Relaxed structures: SrV2P4O14

In SrV2P4O14, one O atom in 28 (site 5 of 7) was replaced by N or Cl. All runs used one cell of 42 atoms, in which the atoms and the lattice relaxed.

SrV2P4O14 (P-1), spin-polarized, relaxed in r2SCAN:
{"group": "P-1", "cell": {"a": 4.812, "b": 7.138, "c": 7.871, "alpha": 89.71, "beta": 87.41, "gamma": 73.28}, "sites": [["O", "2i", 0.0851, 0.2006, 0.3503], ["O", "2i", 0.1204, 0.6479, 0.9155], ["O", "2i", 0.1772, 0.0979, 0.7091], ["O", "2i", 0.1975, 0.4434, 0.6501], ["O", "2i", 0.3015, 0.4424, 0.2072], ["O", "2i", 0.382, 0.8277, 0.4339], ["O", "2i", 0.4883, 0.2374, 0.884], ["P", "2i", 0.0285, 0.3838, 0.2471], ["P", "2i", 0.3819, 0.2268, 0.7035], ["Sr", "1a", 0, 0, 0], ["V", "1b", 0, 0, 0.5], ["V", "1e", 0.5, 0.5, 0]]}

SrV2P4O14 (P-1), spin-polarized, relaxed in PBE0:
{"group": "P-1", "cell": {"a": 4.826, "b": 7.113, "c": 7.934, "alpha": 89.7, "beta": 87.14, "gamma": 74.01}, "sites": [["O", "2i", 0.0814, 0.2074, 0.355], ["O", "2i", 0.132, 0.6516, 0.9092], ["O", "2i", 0.1786, 0.0948, 0.7081], ["O", "2i", 0.2039, 0.44, 0.6515], ["O", "2i", 0.2871, 0.4488, 0.2019], ["O", "2i", 0.3766, 0.8309, 0.4274], ["O", "2i", 0.4816, 0.2378, 0.8851], ["P", "2i", 0.0193, 0.3864, 0.2482], ["P", "2i", 0.3831, 0.2249, 0.7051], ["Sr", "1a", 0, 0, 0], ["V", "1b", 0, 0, 0.5], ["V", "1e", 0.5, 0.5, 0]]}

SrV2P4O14 (P-1), spin-polarized, relaxed in HSE06:
{"group": "P-1", "cell": {"a": 4.828, "b": 7.112, "c": 7.941, "alpha": 89.67, "beta": 87.11, "gamma": 74.07}, "sites": [["O", "2i", 0.0811, 0.2079, 0.3554], ["O", "2i", 0.1331, 0.6519, 0.9087], ["O", "2i", 0.1787, 0.0946, 0.7081], ["O", "2i", 0.2045, 0.4398, 0.6515], ["O", "2i", 0.2858, 0.4493, 0.2016], ["O", "2i", 0.3762, 0.8311, 0.4269], ["O", "2i", 0.4811, 0.2378, 0.8852], ["P", "2i", 0.0185, 0.3867, 0.2484], ["P", "2i", 0.3833, 0.2247, 0.7053], ["Sr", "1a", 0, 0, 0], ["V", "1b", 0, 0, 0.5], ["V", "1e", 0.5, 0.5, 0]]}

N substituting for O (site 5 of 7) in SrV2P4O14 (P-1), 1 in 28, spin-polarized, relaxed in r2SCAN:
42
Lattice="-2.8291 6.8132 -0.0129 -4.4391 -0.0836 7.859 5.2138 -0.0279 7.8466" pbc="T T T"
O -3.765 6.13 2.262
O 0.982 1.36 2.797
O -1.171 5.607 3.4
V -2.639 6.774 3.918
O -1.264 1.153 4.424
O -2.712 2.997 5.075
O 2.068 2.989 5.104
O -3.446 5.399 5.064
P -2.232 1.527 5.507
P 2.552 1.514 5.525
O 1.318 0.612 5.571
P -3.425 4.152 5.9
P 1.37 4.163 5.921
O -4.822 3.687 6.246
O -0.044 3.795 6.255
O -1.613 1.609 6.918
O 3.149 1.578 6.945
O -2.558 4.404 7.143
O 2.244 4.367 7.182
V 3.794 3.371 7.844
Sr 2.332 6.768 7.768
Sr 0.383 -0.03 7.876
V -1.078 3.338 7.97
O 0.587 2.391 8.477
O -4.355 2.257 8.565
O -0.369 5.119 8.734
O -5.215 5.102 8.759
N -2.014 2.925 9.327
O 2.817 2.973 9.497
P -3.476 2.507 9.806
P 1.393 2.566 9.778
O -3.388 6.066 10.143
P -4.628 5.176 10.18
P 0.216 5.205 10.166
O 1.301 1.292 10.566
O -4.14 3.697 10.611
O 0.686 3.73 10.598
O -0.785 5.57 11.219
V 0.58 -0.08 11.786
O -0.895 1.075 12.315
O -2.967 5.351 12.979
O 1.742 0.606 13.414

N substituting for O (site 5 of 7) in SrV2P4O14 (P-1), 1 in 28, spin-polarized, relaxed in PBEsol:
42
Lattice="-3.0356 6.8772 -0.071 -4.35 0.0201 7.8553 5.3681 -0.1888 7.9871" pbc="T T T"
O -3.861 6.243 2.243
O 0.145 3.781 2.843
O 1.015 1.416 2.934
O -1.324 5.682 3.31
V -2.771 6.825 3.884
O -1.21 1.07 4.501
O -2.586 3.033 5.005
O -3.537 5.398 5.006
P -2.217 1.546 5.515
O 1.329 0.567 5.615
P 2.608 1.418 5.604
P -3.302 4.176 5.864
P 1.518 4.05 5.951
O -4.624 3.6 6.346
O 0.17 3.547 6.392
O -1.667 1.654 6.961
O -2.32 4.554 6.995
O 3.121 1.518 7.066
O 2.477 4.373 7.135
Sr 4.909 -0.164 7.814
Sr 0.074 -0.033 7.805
V -5.848 3.47 7.835
V -1.043 3.374 7.994
O 0.456 2.231 8.708
O -4.533 2.259 8.729
O -0.185 5.061 8.748
O -5.041 5.178 8.695
N -2.147 3.102 9.256
O 2.734 3.067 9.516
P 1.371 2.533 9.917
P -3.539 2.607 9.864
P 0.25 5.169 10.24
P -4.613 5.28 10.18
O -3.358 6.169 10.192
O 1.493 1.331 10.815
O 0.636 3.691 10.753
O -0.817 5.607 11.206
V 0.784 -0.122 11.885
O -0.7 0.974 12.476
O -2.1 2.931 12.954
O -2.95 5.33 12.974
O 1.871 0.508 13.542

N substituting for O (site 5 of 7) in SrV2P4O14 (P-1), 1 in 28, spin-polarized, relaxed in PBE0:
42
Lattice="-3.0341 6.8914 -0.0737 -4.3503 0.0158 7.9102 5.3788 -0.1863 8.0478" pbc="T T T"
O -3.879 6.239 2.269
O 0.169 3.799 2.817
O 1 1.432 2.92
O -1.311 5.68 3.313
V -2.765 6.836 3.912
O -1.206 1.08 4.563
O -2.591 3.03 5.08
O -3.503 5.393 5.057
O 1.352 0.582 5.645
P 2.62 1.43 5.642
P -2.212 1.55 5.563
P -3.292 4.181 5.913
P 1.526 4.065 6.002
O -4.608 3.632 6.405
O 0.194 3.576 6.473
O -1.662 1.655 6.997
O -2.323 4.547 7.046
O 3.141 1.525 7.089
O 2.49 4.384 7.169
Sr 4.944 -0.167 7.887
Sr 0.115 -0.033 7.865
V -5.854 3.481 7.882
V -1.054 3.376 8.068
O 0.449 2.236 8.791
O -4.529 2.273 8.786
O -0.194 5.064 8.843
O -5.049 5.19 8.777
N -2.155 3.091 9.293
O 2.716 3.054 9.552
P -3.55 2.608 9.918
P 1.37 2.536 9.983
P -4.608 5.29 10.245
P 0.254 5.172 10.318
O -3.362 6.168 10.266
O 0.656 3.702 10.801
O 1.494 1.343 10.873
O -0.804 5.601 11.28
V 0.791 -0.122 11.973
O -0.699 0.992 12.572
O -2.112 2.93 13.08
O -2.939 5.324 13.079
O 1.894 0.523 13.636

N substituting for O (site 5 of 7) in SrV2P4O14 (P-1), 1 in 28, spin-polarized, relaxed in HSE06:
42
Lattice="-3.0371 6.8938 -0.0762 -4.3494 0.0152 7.9115 5.3841 -0.1892 8.0527" pbc="T T T"
O -3.881 6.241 2.268
O 0.169 3.799 2.817
O 1.001 1.432 2.92
O -1.312 5.681 3.311
V -2.766 6.838 3.91
O -1.206 1.079 4.564
O -2.589 3.03 5.08
O -3.502 5.394 5.058
O 1.354 0.582 5.648
P 2.622 1.428 5.646
P -2.211 1.55 5.563
P -3.29 4.182 5.914
P 1.53 4.063 6.005
O -4.607 3.633 6.406
O 0.197 3.575 6.475
O -1.662 1.655 6.998
O -2.321 4.548 7.046
O 3.144 1.523 7.092
O 2.494 4.383 7.173
Sr 4.944 -0.169 7.891
Sr 0.108 -0.034 7.866
V -5.854 3.482 7.882
V -1.051 3.376 8.07
O 0.451 2.235 8.794
O -4.529 2.273 8.787
O -0.188 5.062 8.845
O -5.046 5.189 8.778
N -2.154 3.091 9.293
O 2.72 3.051 9.556
P -3.549 2.608 9.919
P 1.372 2.534 9.987
P -4.607 5.29 10.246
P 0.257 5.171 10.321
O -3.361 6.168 10.268
O 0.659 3.701 10.805
O 1.496 1.341 10.878
O -0.802 5.601 11.281
V 0.796 -0.124 11.977
O -0.695 0.987 12.578
O -2.106 2.928 13.084
O -2.933 5.323 13.082
O 1.899 0.521 13.642

Cl substituting for O (site 5 of 7) in SrV2P4O14 (P-1), 1 in 28, spin-polarized, relaxed in r2SCAN:
42
Lattice="-2.8152 6.8347 -0.0175 -4.6067 -0.1683 7.9641 5.2099 -0.0243 7.84" pbc="T T T"
O -3.763 6.159 2.296
O 0.158 3.889 2.756
O 0.631 1.434 2.95
O -1.158 5.815 3.367
V -2.74 6.735 4.026
O -1.43 1.008 4.548
O 2.101 2.942 5.081
O -2.842 2.886 5.214
O -3.419 5.305 5.158
P 2.56 1.467 5.531
O 1.302 0.6 5.634
P -2.377 1.405 5.641
P 1.409 4.174 5.812
P -3.535 4.071 6.018
O -0.038 3.842 6.067
O -4.963 3.696 6.317
O 3.205 1.576 6.926
O -1.715 1.501 7.024
O 2.195 4.399 7.121
O -2.703 4.293 7.295
V -0.965 3.373 7.747
V 3.773 3.415 7.8
Sr 2.284 6.791 7.76
Sr -2.492 6.733 7.876
O 0.597 2.317 8.465
O -4.399 2.256 8.646
O -0.356 5.198 8.693
O -5.477 5.105 8.847
O 2.835 2.867 9.486
P 1.392 2.527 9.768
P -3.885 2.448 10.047
Cl -1.897 2.775 9.983
P 0.207 5.244 10.129
O -3.537 6.018 10.146
P -4.84 5.235 10.232
O 0.708 3.761 10.523
O 1.192 1.314 10.639
O -0.817 5.572 11.172
V 0.482 -0.141 11.817
O -1.083 0.904 12.416
O -3.02 5.212 12.902
O 1.579 0.507 13.536

Cl substituting for O (site 5 of 7) in SrV2P4O14 (P-1), 1 in 28, spin-polarized, relaxed in PBEsol:
42
Lattice="-2.8175 6.8264 -0.0382 -4.6235 -0.1979 7.9048 5.1956 -0.0559 7.7617" pbc="T T T"
O -3.766 6.142 2.275
O 0.173 3.835 2.738
O 0.702 1.356 2.858
O -1.187 5.73 3.36
V -2.741 6.726 3.973
O -1.419 1.043 4.469
O 2.082 2.945 4.997
O -2.868 2.903 5.13
O -3.444 5.363 5.217
P 2.551 1.464 5.451
O 1.283 0.592 5.564
P -2.39 1.414 5.559
P 1.385 4.16 5.771
O -0.07 3.81 6.026
P -3.558 4.064 5.985
O -4.995 3.679 6.274
O 3.203 1.568 6.853
O -1.729 1.513 6.957
O 2.181 4.356 7.085
O -2.709 4.23 7.276
Sr 2.263 6.748 7.641
V -0.987 3.338 7.678
V 3.768 3.369 7.721
Sr -2.556 6.69 7.754
O 0.562 2.282 8.34
O -4.407 2.205 8.528
O -0.372 5.135 8.579
O -5.506 5.029 8.762
O 2.825 2.802 9.37
P 1.372 2.468 9.653
P -3.869 2.379 9.933
Cl -1.879 2.749 9.87
P 0.183 5.188 10.029
O -3.565 5.96 10.062
P -4.868 5.157 10.16
O 0.694 3.7 10.435
O 1.167 1.23 10.495
O -0.854 5.506 11.073
V -2.368 6.635 11.67
O -1.104 0.877 12.271
O -3.076 5.209 12.842
O 1.551 0.47 13.385

Cl substituting for O (site 5 of 7) in SrV2P4O14 (P-1), 1 in 28, spin-polarized, relaxed in PBE0:
42
Lattice="-2.8841 6.8433 -0.0156 -4.5807 -0.1091 8.0208 5.272 -0.0488 7.948" pbc="T T T"
O -3.814 6.215 2.342
O 0.102 3.937 2.788
O 0.559 1.505 3.06
O -1.223 5.888 3.328
V -2.8 6.746 4.071
O -1.401 0.974 4.692
O -3.471 5.242 5.113
O -2.824 2.865 5.32
P 2.616 1.44 5.614
O 1.357 0.578 5.689
P -2.384 1.384 5.743
P 1.479 4.135 5.851
O 0.063 3.794 6.148
P -3.521 4.08 6.066
O -4.94 3.676 6.413
O 3.232 1.579 7.02
O -1.783 1.449 7.144
O 2.308 4.405 7.137
O -2.707 4.388 7.315
V -0.971 3.375 7.85
Sr -2.538 6.763 7.931
Sr 2.245 6.776 7.881
O 0.609 2.259 8.624
O -4.479 2.314 8.785
O -0.294 5.273 8.77
O -5.463 5.157 8.902
O 2.822 2.948 9.555
P 1.395 2.557 9.892
Cl -1.953 2.83 10.063
P -3.927 2.536 10.17
P 0.213 5.288 10.215
O -3.55 6.107 10.235
P -4.853 5.325 10.296
O 0.688 3.801 10.603
O 1.287 1.407 10.857
O -0.839 5.631 11.227
V 0.567 -0.109 11.936
O -0.977 0.894 12.595
O -2.946 5.202 12.955
O -2.384 2.796 13.16
O 1.622 0.475 13.673
V -0.781 3.3 15.923

Cl substituting for O (site 5 of 7) in SrV2P4O14 (P-1), 1 in 28, spin-polarized, relaxed in HSE06:
42
Lattice="-2.8888 6.8451 -0.0154 -4.5806 -0.1056 8.0255 5.2775 -0.0499 7.9558" pbc="T T T"
O -3.819 6.219 2.344
O 0.098 3.94 2.791
O 0.556 1.509 3.068
O -1.226 5.893 3.327
V -2.804 6.748 4.074
O -1.401 0.971 4.7
O -3.472 5.241 5.113
O -2.822 2.866 5.324
P 2.619 1.439 5.62
O 1.36 0.577 5.694
P -2.384 1.384 5.749
P 1.483 4.134 5.855
P -3.519 4.081 6.069
O 0.068 3.792 6.156
O -4.938 3.677 6.419
O 3.234 1.578 7.028
O 2.314 4.407 7.141
O -1.784 1.451 7.15
O -2.703 4.393 7.316
V -0.97 3.377 7.857
Sr 2.243 6.776 7.889
Sr 0.347 -0.078 7.952
O 0.606 2.259 8.636
O -4.485 2.317 8.795
O -0.29 5.276 8.777
O -5.463 5.163 8.906
O 2.821 2.952 9.561
P 1.395 2.56 9.902
Cl -1.956 2.834 10.067
P -3.932 2.541 10.179
P 0.213 5.291 10.223
O -3.552 6.113 10.242
P -4.855 5.332 10.302
O 0.688 3.804 10.612
O 1.29 1.411 10.869
O -0.84 5.636 11.233
V 0.572 -0.107 11.945
O -0.972 0.895 12.607
O -2.945 5.203 12.962
O -2.379 2.798 13.17
O 1.627 0.475 13.685
V -0.778 3.303 15.935
